U2BiSbTe2 (P-4m2)

This crystal was built from USbTe (P4/nmm) by making a 1 + 1 superlattice of Sb and Bi (100) planes.

Structure relaxed by PBEsol in our DFT code. Also run on that structure: the hybrid HSE06 (our DFT code).

Computing times, on virtual CPUs of a shared AMD EPYC server
Method | k-points | One run
PBEsol (our DFT code) | 9×9×4 | 2.5 min on 2 CPUs
TM (VASP) | 9×9×4 | not given
r2SCAN (our DFT code) | 9×9×4 | 68 s on 6 CPUs
HSE06 (our DFT code) | 9×9×4 | 7.7 min on 16 CPUs
One run is the wall time to compute the 6-atom cell from scratch, at fixed geometry with those k-points, plus any analysis of its bands, orbitals and charges, which differs between methods.

In compounds of U, Np and Pu the orbital moment opposes the spin and is usually the larger, so a spin moment doesn't compare with a measured moment. Several 5f metals to which DFT gives moments, such as δ-Pu and UAl2, really have no magnetic order. Spin-orbit coupling is strong in a 5f shell, and a method leaves it out unless its name or settings say otherwise. Spin-orbit coupling splits 5f bands by about 1 eV, so the gaps, masses and densities of states of a method without it are rough. PBEsol: Without a Hubbard U, the 5f levels lie too near the Fermi level, and PBEsol's volumes for magnetic 5f compounds are typically 4 to 5% below the measured ones. HSE06: A partly filled 5f shell can settle in one of several states, which need not be the lowest, nor the same in every cell. HSE06 tends to make a metal's bands too wide and its moments too large, so a GGA is often nearer to measurement. The density of states is a broadened average over interpolated bands, and can be 20% or more from the value at the Fermi level itself. Bulk U2BiSbTe2 (1 + 1 superlattice) was computed with parallel spins. At its relaxed geometry under PBEsol, the lower of two antiparallel starts ends within 15 meV per magnetic atom, so the true order is left open.

The crystal is tetragonal (P-4m2). Its primitive cell in POSCAR format:
U2BiSbTe2
1.0
0 0 4.2984
4.2984 0 0
0 8.8861 0
Bi Sb Te U
1 1 2 2
Direct
0 0 0
0.5 0.5 0
0.5 0 0.364
0 0.5 0.636
0 0.5 0.2804
0.5 0 0.7196

Property | Method and value
Formation energy (eV/atom) | PBEsol gives −0.380
Spin moment per atom (μB) | PBEsol gives 0.88, HSE06 gives 0.96
Volume per atom (Å³) | PBEsol gives 27.36
Density of states within 0.4 eV of E_F (states/eV per atom) | PBEsol gives 2.18, HSE06 gives 0.47

It has no band gap in PBEsol, and the states at the Fermi level are mainly U f. It has none in HSE06 either. r2SCAN in our DFT code disagrees on the formation energy, giving −0.901 eV/atom.

At 0 K, the machine-learned potential MACE-MPA-0 finds no imaginary vibration in a supercell of 24 atoms.